Computed properties of In8SeSTe6 (Cmm2)

The starting structure is that of InTe (I4/mcm), with 1/8 of the Te replaced by S and 1/8 of the Te replaced by Se in one ordered arrangement.

Method
We optimised the atoms and lattice with plane-wave PBE in VASP, keeping the symmetry. We then ran the hybrid HSE06 (VASP) on the result. For comparison we relaxed it with the machine-learned potential PET-OMat-S.

Computing times, on virtual CPUs of a shared server
Method | k-points | Work | Runs | Total CPU time
PBE (VASP) | 4×4×2 | 5 cells of 16 atoms, relaxed | 29 | 3.6 h
r2SCAN (VASP) | 4×4×2 | 2 cells of 16 atoms, fixed geometry | 13 | 2.1 h
HSE06 (VASP) | 2×2×1 | 5 cells of 16 atoms, fixed geometry | 5 | 79 min
PET-OMat-S | n/a | 5 cells of 16 atoms, relaxed, some with phonons | 72 | 0.3 min
This crystal was computed as one of a series. A total includes any relaxation, mostly from another method's geometry, and further runs for band edges, spin states, other properties or references, whose cells and meshes can differ.

A machine-learned potential finds that this structure, once disturbed, distorts and gains at least 8 meV per atom. Spin-orbit coupling is left out of the properties listed below, though the crystal holds Te. The formation energy's elemental references include the S8 molecule.

Structure
The crystal is orthorhombic (Cmm2). Its primitive cell in POSCAR format:
In8SeSTe6
1.0
6.0406 0 3.5667
-6.0406 0 3.5667
0 -12.1012 0
S Se In Te
1 1 8 6
Direct
0 0 0.0887
0.5 0.5 0.9234
0.5 0 0.9989
0 0.5 0.9989
0.2413 0.2413 0.2409
0.2556 0.2556 0.7575
0 0.5 0.4978
0.5 0 0.4978
0.7444 0.7444 0.7575
0.7587 0.7587 0.2409
0.1816 0.8184 0.7547
0.3196 0.6804 0.2438
0.6804 0.3196 0.2438
0.5 0.5 0.5707
0 0 0.4299
0.8184 0.1816 0.7547

Properties
Property | PBE | HSE06 | PET-OMat-S
Band gap (eV) | 0.03 | 0.41 | n/a
Formation energy (eV/atom) | −0.314 | n/a | −0.336
Volume per atom (Å³) | 32.59 | n/a | 32.51

The PBE gap is so narrow that the bands may be crossed or inverted.

Stability
At 0 K, PET-OMat-S finds it unstable, with imaginary vibration at the zone centre (down to 30i cm⁻¹).